NdCo12B6 (R-3m)

The starting structure is Materials Project mp-1105815.

Method
VASP relaxed the atoms and the lattice in PBE, with PBE PAW potentials (B, Co, Nd_3), a 520 eV cutoff, Gaussian smearing of 0.1 eV and 5×5×5 k-points along the computed cell's own vectors. The spins are collinear and spin–orbit coupling is left out, so no moment has an orbital part. An atom's moment is the part within a sphere round it, so the atoms' moments needn't add up to the cell's. In a test, such moments on V to Ni lay typically 0.2 to 0.4 μB from measured ordered moments. In a test, a search of spin orders like the one below ended with antiparallel spins for three in four known antiferromagnets, and with parallel ones for seven in eight ferromagnets.

Computing times, on virtual CPUs of a shared server
Method | k-points | Work | Runs | Total CPU time
PBE (VASP) | 5×5×5 | 1 cell of 19 atoms, relaxed | 4 | 2.9 h
A total includes any relaxation, mostly from another method's geometry, and further runs for band edges, spin states, other properties or references, whose cells and meshes can differ.

The 4f electrons of Nd are frozen in the core, as in Nd³⁺, so no computed moment includes theirs. By Hund's rules the free ion has 3.27 μB, from spin and orbit together, and a crystal's field can lower that. The PBE formation energy is against the pure elements, each relaxed by the same method, and has no fitted corrections. In a test on known compounds, such values lay typically 0.05 eV per atom from measured enthalpies, and over 0.18 in one case of ten. It doesn't show whether the crystal is stable against other compounds.

Results
Net spin moment of the 19-atom cell, without the 4f electrons of Nd: PBE gives 6.99 μB
Formation energy: PBE gives −0.347 eV/atom
Volume: PBE gives 10.02 Å³ per atom

In PBE the state given has parallel spins, and no gap or one of under 0.1 eV. Its spins started with sizes of 2.5 μB on Co. The crystal was first relaxed from a start with parallel spins, and two other patterns of signs were then tried at that geometry. The first state is the one given. The nearest other had antiparallel spins that cancel, and lay 23 meV per atom of Co above it. An order that wasn't tried may lie lower. The relaxation kept the symmetry of the atoms and their starting spins. Any distortions of under 0.02 Å were then averaged out.

Structure
The crystal is trigonal (R-3m). Its 19-atom cell in POSCAR format:
NdCo12B6
1.0
4.7096 2.7191 2.4769
-4.7096 2.7191 2.4769
0 -5.4382 2.4769
B Co Nd
6 12 1
Direct
0.3273 0.7687 0.7687
0.7687 0.3273 0.7687
0.7687 0.7687 0.3273
0.6727 0.2313 0.2313
0.2313 0.6727 0.2313
0.2313 0.2313 0.6727
0.8127 0.5413 0.5413
0.5413 0.8127 0.5413
0.5413 0.5413 0.8127
0.1873 0.4587 0.4587
0.4587 0.1873 0.4587
0.4587 0.4587 0.1873
0.8668 0.5 0.1332
0.1332 0.8668 0.5
0.5 0.1332 0.8668
0.8668 0.1332 0.5
0.5 0.8668 0.1332
0.1332 0.5 0.8668
0 0 0

Spin moments in μB, without the 4f electrons of Nd, in the same order of atoms:
PBE: −0.04 −0.04 −0.04 −0.04 −0.04 −0.04 0.90 0.90 0.90 0.90 0.90 0.90 0.35 0.35 0.35 0.35 0.35 0.35 −0.07